Relaxed structures: CoPtCuAl5

The outermost plane of Al on both faces of a (110) film of CoPtCuAl5 was replaced by Ti, Ni or In. The film has 32 atoms in its cell. They relaxed, at the in-plane lattice that an earlier step gave it.

A (110) film of CoPtCuAl5, about 8 Å thick, spin-polarized, relaxed in PBEsol:
32
Lattice="13.7145 0 0 0 3.9999 0 0 0 19.0001" pbc="T T F"
Al 5.794 0 6.224
Al 8.922 0 6.247
Al 11.657 0 6.367
Al 1.213 0 6.469
Al 3.409 2 6.451
Pt 7.385 2 6.513
Co 10.338 2 6.588
Cu 13.202 2 6.604
Al 5.512 2 8.379
Al 3.391 0 8.451
Pt 7.177 0 8.528
Co 10.303 0 8.506
Cu 13.297 0 8.518
Al 1.259 2 8.488
Al 8.909 2 8.488
Al 11.663 2 8.516
Al 1.259 0 10.512
Al 8.909 0 10.512
Al 11.663 0 10.484
Al 3.391 2 10.549
Pt 7.177 2 10.472
Co 10.303 2 10.494
Cu 13.297 2 10.483
Al 5.512 0 10.621
Co 10.338 0 12.412
Cu 13.202 0 12.397
Al 3.409 0 12.55
Pt 7.385 0 12.487
Al 1.213 2 12.531
Al 11.657 2 12.633
Al 5.794 2 12.776
Al 8.922 2 12.753

A (110) film of CoPtCuAl5, about 8 Å thick, spin-polarized, relaxed in r2SCAN (doubtful):
32
Lattice="13.7145 0 0 0 3.9999 0 0 0 19.0001" pbc="T T F"
Al 5.702 0 6.278
Al 8.849 0 6.297
Al 11.722 0 6.422
Al 1.279 0 6.52
Al 3.402 2 6.476
Pt 7.312 2 6.509
Co 10.333 2 6.481
Cu 13.274 2 6.616
Al 3.403 0 8.434
Al 5.492 2 8.401
Pt 7.193 0 8.533
Co 10.302 0 8.485
Cu 13.304 0 8.529
Al 1.294 2 8.5
Al 8.909 2 8.458
Al 11.66 2 8.496
Al 1.294 0 10.5
Al 8.909 0 10.542
Al 11.66 0 10.504
Pt 7.193 2 10.467
Co 10.302 2 10.515
Cu 13.304 2 10.471
Al 5.492 0 10.599
Al 3.403 2 10.566
Cu 13.274 0 12.385
Al 3.402 0 12.524
Pt 7.312 0 12.491
Co 10.333 0 12.519
Al 1.279 2 12.48
Al 11.722 2 12.578
Al 5.702 2 12.722
Al 8.849 2 12.703

A (110) film of CoPtCuAl5, about 8 Å thick, with Ti for the outermost Al, relaxed in PBEsol:
32
Lattice="13.7145 0 0 0 3.9999 0 0 0 19.5524" pbc="T T F"
Ti 8.867 0 6.538
Ti 5.466 0 6.611
Al 1.212 0 6.662
Ti 11.71 0 6.661
Al 3.325 2 6.753
Pt 7.161 2 6.794
Co 10.316 2 6.891
Cu 13.432 2 6.963
Al 3.511 0 8.727
Pt 7.19 0 8.746
Co 10.314 0 8.689
Al 5.485 2 8.715
Cu 13.428 0 8.808
Al 1.4 2 8.8
Al 8.872 2 8.767
Al 11.743 2 8.795
Cu 13.428 2 10.744
Al 1.4 0 10.753
Al 5.485 0 10.837
Al 8.872 0 10.785
Al 11.743 0 10.757
Al 3.511 2 10.825
Pt 7.19 2 10.807
Co 10.314 2 10.864
Cu 13.432 0 12.589
Co 10.316 0 12.661
Al 3.325 0 12.799
Pt 7.161 0 12.758
Al 1.212 2 12.891
Ti 5.466 2 12.941
Ti 11.71 2 12.891
Ti 8.867 2 13.014

A (110) film of CoPtCuAl5, about 8 Å thick, with Ti for the outermost Al, relaxed in r2SCAN:
32
Lattice="13.7145 0 0 0 3.9999 0 0 0 19.5524" pbc="T T F"
Ti 8.856 0 6.51
Ti 5.434 0 6.585
Ti 11.712 0 6.639
Al 1.245 0 6.687
Al 3.314 2 6.775
Pt 7.147 2 6.782
Co 10.32 2 6.888
Cu 13.447 2 6.965
Al 3.509 0 8.737
Pt 7.193 0 8.745
Co 10.314 0 8.703
Al 5.486 2 8.719
Cu 13.433 0 8.814
Al 1.409 2 8.804
Al 8.869 2 8.761
Al 11.742 2 8.793
Al 1.409 0 10.748
Cu 13.433 2 10.739
Al 5.486 0 10.833
Al 8.869 0 10.792
Al 11.742 0 10.76
Al 3.509 2 10.816
Pt 7.193 2 10.808
Co 10.314 2 10.849
Cu 13.447 0 12.587
Co 10.32 0 12.664
Al 3.314 0 12.778
Pt 7.147 0 12.771
Al 1.245 2 12.865
Ti 11.712 2 12.913
Ti 5.434 2 12.967
Ti 8.856 2 13.043

A (110) film of CoPtCuAl5, about 8 Å thick, with Ni for the outermost Al, spin-polarized, relaxed in PBEsol:
32
Lattice="13.7145 0 0 0 3.9999 0 0 0 19.5524" pbc="T T F"
Cu 12.914 2 6.22
Al 0.507 0 6.454
Co 10.432 2 6.721
Ni 9.284 0 6.92
Ni 11.796 0 6.868
Pt 7.737 2 6.862
Al 3.604 2 7.17
Ni 4.865 0 7.729
Al 1.078 2 8.274
Al 11.947 2 8.559
Pt 7.348 0 8.73
Al 5.845 2 8.683
Al 2.834 0 8.836
Al 9.13 2 8.801
Co 10.617 0 8.904
Cu 13.495 0 8.975
Co 10.617 2 10.649
Cu 13.495 2 10.577
Al 2.834 2 10.716
Al 9.13 0 10.752
Pt 7.348 2 10.822
Al 5.845 0 10.869
Al 11.947 0 10.994
Al 1.078 0 11.278
Ni 4.865 2 11.824
Al 3.604 0 12.383
Ni 9.284 2 12.632
Pt 7.737 0 12.691
Ni 11.796 2 12.684
Co 10.432 0 12.831
Al 0.507 2 13.099
Cu 12.914 0 13.332

A (110) film of CoPtCuAl5, about 8 Å thick, with In for the outermost Al, relaxed in PBEsol:
32
Lattice="13.7145 0 0 0 3.9999 0 0 0 19.5524" pbc="T T F"
In 8.896 0 6.149
In 5.485 0 6.178
In 11.861 0 6.224
Al 1.274 0 6.792
Al 3.297 2 6.774
Pt 7.273 2 6.84
Co 10.393 2 6.85
Cu 13.368 2 6.934
Al 5.515 2 8.688
Al 3.387 0 8.752
Pt 7.19 0 8.815
Co 10.337 0 8.763
Cu 13.29 0 8.777
Al 1.265 2 8.81
Al 8.925 2 8.756
Al 11.673 2 8.797
Al 1.265 0 10.742
Pt 7.19 2 10.738
Al 8.925 0 10.796
Al 11.673 0 10.755
Al 3.387 2 10.8
Co 10.337 2 10.79
Cu 13.29 2 10.775
Al 5.515 0 10.864
Cu 13.368 0 12.618
Pt 7.273 0 12.713
Co 10.393 0 12.702
Al 3.297 0 12.778
Al 1.274 2 12.76
In 11.861 2 13.328
In 5.485 2 13.375
In 8.896 2 13.403

A (110) film of CoPtCuAl5, about 8 Å thick, with In for the outermost Al, relaxed in r2SCAN:
32
Lattice="13.7145 0 0 0 3.9999 0 0 0 19.5524" pbc="T T F"
In 8.899 0 6.123
In 5.472 0 6.164
In 11.872 0 6.193
Al 1.285 0 6.819
Al 3.285 2 6.803
Pt 7.272 2 6.828
Co 10.406 2 6.84
Cu 13.372 2 6.929
Al 5.512 2 8.693
Al 8.928 2 8.747
Al 3.377 0 8.759
Pt 7.193 0 8.814
Co 10.339 0 8.767
Cu 13.282 0 8.776
Al 1.265 2 8.812
Al 11.671 2 8.793
Al 1.265 0 10.74
Pt 7.193 2 10.739
Al 8.928 0 10.805
Al 11.671 0 10.759
Al 3.377 2 10.794
Co 10.339 2 10.786
Cu 13.282 2 10.776
Al 5.512 0 10.859
Cu 13.372 0 12.623
Al 3.285 0 12.75
Pt 7.272 0 12.725
Co 10.406 0 12.712
Al 1.285 2 12.734
In 5.472 2 13.389
In 8.899 2 13.429
In 11.872 2 13.36
